Relaxed structures: ScB2

Superlattices of ScB2 and YB2 were built with (10-10) interfaces. Each has n planes of Sc and then n of Y, and n was varied. Each stands free: its atoms and lattice relaxed, so the two kinds of layer share one in-plane lattice. The two pure crystals are given unstrained, in the same structure.

ScB2 (P6/mmm), relaxed in vdW-DF2 (VASP):
{"group": "P6/mmm", "cell": {"a": 3.156, "c": 3.587}, "sites": [["B", "2d", "1/3", "2/3", 0.5], ["Sc", "1a", 0, 0, 0]]}

YScB4 (Pmmm), 1 + 1 superlattice, relaxed in PBEsol (our DFT code):
{"group": "Pmmm", "cell": {"a": 3.2, "b": 3.664, "c": 5.559}, "sites": [["B", "2r", 0, 0.5, 0.3399], ["B", "2t", 0.5, 0.5, 0.1763], ["Sc", "1d", 0.5, 0, 0.5], ["Y", "1a", 0, 0, 0]]}

YScB4 (Pmmm), 1 + 1 superlattice, relaxed in vdW-DF2 (VASP):
{"group": "Pmmm", "cell": {"a": 3.234, "b": 3.766, "c": 5.646}, "sites": [["B", "2r", 0, 0.5, 0.3415], ["B", "2t", 0.5, 0.5, 0.1807], ["Sc", "1d", 0.5, 0, 0.5], ["Y", "1a", 0, 0, 0]]}

YScB4 (Pmmm), 1 + 1 superlattice, relaxed in r2SCAN+D3(BJ)-ATM (our DFT code):
{"group": "Pmmm", "cell": {"a": 3.212, "b": 3.692, "c": 5.587}, "sites": [["B", "2r", 0, 0.5, 0.3406], ["B", "2t", 0.5, 0.5, 0.1777], ["Sc", "1d", 0.5, 0, 0.5], ["Y", "1a", 0, 0, 0]]}

YScB4 (Pmma), 2 + 2 superlattice, relaxed in PBEsol (our DFT code):
{"group": "Pmma", "cell": {"a": 3.199, "b": 3.665, "c": 11.127}, "sites": [["B", "2f", 0.25, 0.5, 0.2988], ["B", "2f", 0.25, 0.5, 0.4593], ["B", "2f", 0.25, 0.5, 0.7829], ["B", "2f", 0.25, 0.5, 0.9587], ["Sc", "2e", 0.25, 0, 0.62], ["Y", "2e", 0.25, 0, 0.13]]}

YB2 (P6/mmm), relaxed in vdW-DF2 (VASP):
{"group": "P6/mmm", "cell": {"a": 3.322, "c": 3.926}, "sites": [["B", "2d", "1/3", "2/3", 0.5], ["Y", "1a", 0, 0, 0]]}

YB2 (P6/mmm), relaxed in r2SCAN+D3(BJ)-ATM (our DFT code):
{"group": "P6/mmm", "cell": {"a": 3.291, "c": 3.852}, "sites": [["B", "2d", "1/3", "2/3", 0.5], ["Y", "1a", 0, 0, 0]]}
